Tetragonal Sr2RuNbO6 from first principles

This crystal was derived from Sr2RuNbO6 (I4/m; itself made from SrRuO3 by substitution) by rearranging the Nb and Ru atoms into a pattern of space group P4/mcc.

The geometry is from PBEsol (VASP, 520 eV cutoff) under symmetry constraints. Single-point runs followed with the hybrid HSE06 (VASP).

Computing times, on virtual CPUs of a shared server
Method | k-points | One run
PBEsol (VASP) | 6×6×4 | 3.6 min on 16 CPUs
HSE06 (VASP) | 3×3×2 | 19 min on 16 CPUs
One run is the wall time to compute the 20-atom cell from scratch, at fixed geometry with those k-points, plus any analysis of its bands, orbitals and charges, which differs between methods.

A machine-learned potential finds that this structure, once disturbed, distorts and gains at least 7 meV per atom. Bulk Sr2RuNbO6 (P4/mcc order) was computed with parallel spins. At its relaxed geometry under PBEsol, one antiparallel start ends within 15 meV per magnetic atom, so the true order is left open.

The crystal is tetragonal (P4/mcc). Its primitive cell in POSCAR format:
Sr2RuNbO6
1.0
-5.5823 0 0
0 -5.5823 0
0 0 7.9581
O Sr Nb Ru
12 4 2 2
Direct
0.7252 0.2147 0.5
0.2174 0.7225 0
0.7853 0.7225 0.5
0.2775 0.2147 0
0.7252 0.7826 0
0.2174 0.2748 0.5
0.7853 0.2748 0
0.2775 0.7826 0.5
0.0013 0.9987 0.25
0.5013 0.4987 0.75
0.0013 0.9987 0.75
0.5013 0.4987 0.25
0.0013 0.4987 0.25
0.5013 0.9987 0.75
0.5013 0.9987 0.25
0.0013 0.4987 0.75
0.0013 0.9987 0.5
0.0013 0.9987 0
0.5013 0.4987 0
0.5013 0.4987 0.5

Formation energy (eV/atom): PBEsol gives −2.544
Spin moment per atom (μB): PBEsol gives 0.06, HSE06 gives 0.00
Volume per atom (Å³): PBEsol gives 12.40

It has no band gap in PBEsol.

At 0 K, the machine-learned potential MACE-MPA-0 finds it unstable, with imaginary vibration at the zone centre (down to 81i cm⁻¹). In PBEsol another ordering, of space group I4/m, lies 18 meV/atom lower.